Computed properties of Tl2Al5 (C2/m)

This crystal was modelled from In2Al5 (C2/m; itself made from Al by substitution) by replacing In by Tl.

We optimised the atoms and lattice with plane-wave LDA in VASP, keeping the symmetry. For comparison we relaxed it with the machine-learned potential PET-OMAD-S.

Computing times, on virtual CPUs of a shared server
Method | k-points | One run
LDA (VASP) | 14×14×4 | 2.5 min on 2 CPUs
PET-OMAD-S | n/a | under 1 s on 1 CPU
One run is the wall time to compute the 7-atom cell from scratch, at fixed geometry with those k-points, plus any analysis of its bands, orbitals and charges, which differs between methods.

A machine-learned potential finds that this structure, once disturbed, distorts and gains at least 31 meV per atom. The density of states is a broadened average over interpolated bands, and can be 20% or more from the value at the Fermi level itself.

Formation energy (eV/atom): LDA gives 0.123, PET-OMAD-S gives 0.147
Volume per atom (Å³): LDA gives 20.19, PET-OMAD-S gives 20.68
Bulk modulus (GPa): PET-OMAD-S gives 47
Density of states at E_F (states/eV per atom): LDA gives 0.38

It has no band gap in LDA, and the states at the Fermi level are mainly Al p, Tl p and Al s.

At 0 K, PET-OMAD-S finds no imaginary vibration in a supercell of 28 atoms. In LDA it is unstable against its elements.

The crystal is monoclinic (C2/m). Its primitive cell in fractional coordinates:
a, b, c = 4.686, 4.686, 10.566 Å; α, β, γ = 94.88°, 94.88°, 37.71°
Al 0.7844 0.7844 0.6146
Al 0.5 0.5 0.5
Al 0.2156 0.2156 0.3854
Al 0.9276 0.9276 0.2712
Al 0.0724 0.0724 0.7288
Tl 0.6399 0.6399 0.1041
Tl 0.3601 0.3601 0.8959